Relaxed structures: Ti2MoGe2Si4

The outermost plane of Si on both faces of a (001) film of Ti2MoGe2Si4 was replaced by Ni, Sn or Pt. The film has 18 atoms in its cell. They relaxed, at the in-plane lattice that an earlier step gave it.

A (001) film of Ti2MoGe2Si4, about 13 Å thick (on the ordered crystal's own axes), relaxed in PBEsol:
18
Lattice="4.7419 -0.0005 0 -2.3611 4.1013 0 0 0 23.9412" pbc="T T F"
Si 3.535 0.775 6.495
Ti 1.19 2.05 6.469
Si -1.155 3.326 6.495
Ge 1.18 0.691 8.669
Mo -1.181 2.051 8.745
Ge 1.2 3.409 8.669
Ti 2.371 0 10.892
Si -0.006 1.312 10.903
Si 2.387 2.789 10.903
Si 3.611 0.664 13.038
Ti 1.19 2.05 13.049
Si -1.23 3.437 13.038
Mo -1.181 2.051 15.196
Ge 1.191 0.674 15.272
Ge 1.19 3.427 15.272
Si -0.065 1.433 17.447
Si 2.446 2.668 17.447
Ti 2.371 0 17.472

A (001) film of Ti2MoGe2Si4, about 13 Å thick (on the ordered crystal's own axes), relaxed in r2SCAN:
18
Lattice="4.7419 -0.0005 0 -2.3611 4.1013 0 0 0 23.9412" pbc="T T F"
Ti 1.19 2.05 6.443
Si 3.532 0.79 6.468
Si -1.151 3.311 6.468
Ge 1.178 0.688 8.655
Mo -1.181 2.051 8.733
Ge 1.203 3.412 8.655
Ti 2.371 0 10.89
Si -0.01 1.303 10.899
Si 2.391 2.797 10.899
Si 3.62 0.663 13.043
Si -1.239 3.438 13.043
Ti 1.19 2.05 13.052
Mo -1.181 2.051 15.208
Ge 1.187 0.673 15.286
Ge 1.194 3.428 15.286
Ti 2.371 0 17.498
Si -0.076 1.443 17.473
Si 2.457 2.657 17.473

A (001) film of Ti2MoGe2Si4, about 13 Å thick (on the ordered crystal's own axes), with Ni for the outermost Si, relaxed in PBEsol:
18
Lattice="4.7419 -0.0005 0 -2.3611 4.1013 0 0 0 24.0034" pbc="T T F"
Ti 1.19 2.05 6.527
Ni 3.542 0.733 6.648
Ni -1.161 3.367 6.648
Ge 1.195 0.663 8.65
Ge 1.185 3.438 8.65
Mo -1.181 2.051 8.814
Ti 2.371 0 10.905
Si -0.009 1.314 10.929
Si 2.39 2.787 10.929
Si 3.61 0.667 13.074
Ti 1.19 2.05 13.099
Si -1.23 3.434 13.074
Mo -1.181 2.051 15.189
Ge 1.174 0.701 15.354
Ge 1.207 3.4 15.354
Ni -0.032 1.406 17.356
Ni 2.413 2.695 17.356
Ti 2.371 0 17.477

A (001) film of Ti2MoGe2Si4, about 13 Å thick (on the ordered crystal's own axes), with Ni for the outermost Si, relaxed in r2SCAN:
18
Lattice="4.7419 -0.0005 0 -2.3611 4.1013 0 0 0 24.0034" pbc="T T F"
Ti 1.19 2.05 6.482
Ni 3.543 0.732 6.625
Ni -1.162 3.369 6.625
Ge 1.193 0.666 8.625
Ge 1.188 3.435 8.625
Mo -1.181 2.051 8.815
Ti 2.371 0 10.894
Si -0.011 1.304 10.928
Si 2.392 2.797 10.928
Si 3.62 0.664 13.076
Ti 1.19 2.05 13.11
Si -1.239 3.437 13.076
Mo -1.181 2.051 15.188
Ge 1.175 0.697 15.379
Ge 1.206 3.404 15.379
Ni -0.031 1.405 17.378
Ni 2.412 2.696 17.378
Ti 2.371 0 17.521

A (001) film of Ti2MoGe2Si4, about 13 Å thick (on the ordered crystal's own axes), with Sn for the outermost Si, spin-polarized, relaxed in PBEsol:
18
Lattice="4.7419 -0.0005 0 -2.3611 4.1013 0 0 0 24.0034" pbc="T T F"
Sn 3.553 0.711 6.129
Sn -1.172 3.39 6.129
Ti 1.19 2.05 6.605
Ge 1.185 0.687 8.73
Ge 1.196 3.414 8.73
Mo -1.181 2.051 8.757
Ti 2.371 0 10.936
Si -0.011 1.315 10.921
Si 2.392 2.785 10.921
Si 3.61 0.67 13.083
Ti 1.19 2.05 13.067
Si -1.229 3.431 13.083
Mo -1.181 2.051 15.247
Ge 1.189 0.679 15.273
Ge 1.192 3.421 15.273
Ti 2.371 0 17.399
Sn -0.018 1.386 17.874
Sn 2.399 2.715 17.874

A (001) film of Ti2MoGe2Si4, about 13 Å thick (on the ordered crystal's own axes), with Sn for the outermost Si, spin-polarized, relaxed in r2SCAN (doubtful):
18
Lattice="4.7419 -0.0005 0 -2.3611 4.1013 0 0 0 24.0034" pbc="T T F"
Sn 3.554 0.71 6.07
Sn -1.174 3.391 6.07
Ti 1.19 2.05 6.588
Ge 1.181 0.68 8.726
Mo -1.181 2.051 8.74
Ge 1.199 3.421 8.726
Ti 2.371 0 10.938
Si -0.017 1.305 10.914
Si 2.398 2.796 10.914
Si 3.622 0.669 13.09
Ti 1.19 2.05 13.066
Si -1.241 3.432 13.09
Ge 1.181 0.68 15.278
Mo -1.181 2.051 15.264
Ge 1.199 3.421 15.278
Ti 2.371 0 17.415
Sn -0.018 1.384 17.933
Sn 2.399 2.717 17.933

A (001) film of Ti2MoGe2Si4, about 13 Å thick (on the ordered crystal's own axes), with Pt for the outermost Si, relaxed in PBEsol:
18
Lattice="4.7419 -0.0005 0 -2.3611 4.1013 0 0 0 24.0034" pbc="T T F"
Ti 1.19 2.05 6.432
Pt 3.55 0.694 6.476
Pt -1.169 3.407 6.476
Ge 1.186 0.676 8.67
Ge 1.195 3.425 8.67
Mo -1.181 2.051 8.816
Ti 2.371 0 10.905
Si -0.015 1.318 10.936
Si 2.396 2.783 10.936
Si 3.61 0.675 13.067
Ti 1.19 2.05 13.099
Si -1.229 3.426 13.067
Mo -1.181 2.051 15.188
Ge 1.18 0.686 15.334
Ge 1.201 3.415 15.334
Pt -0.002 1.379 17.528
Pt 2.383 2.722 17.528
Ti 2.371 0 17.571

A (001) film of Ti2MoGe2Si4, about 13 Å thick (on the ordered crystal's own axes), with Pt for the outermost Si, relaxed in r2SCAN:
18
Lattice="4.7419 -0.0005 0 -2.3611 4.1013 0 0 0 24.0034" pbc="T T F"
Pt 3.55 0.694 6.441
Ti 1.19 2.05 6.394
Pt -1.169 3.406 6.441
Ge 1.182 0.678 8.649
Ge 1.199 3.423 8.649
Mo -1.181 2.051 8.815
Ti 2.371 0 10.897
Si -0.018 1.308 10.933
Si 2.399 2.793 10.933
Si 3.62 0.672 13.07
Ti 1.19 2.05 13.106
Si -1.239 3.429 13.07
Mo -1.181 2.051 15.188
Ge 1.18 0.682 15.354
Ge 1.201 3.419 15.354
Ti 2.371 0 17.609
Pt -0.002 1.38 17.562
Pt 2.383 2.721 17.562
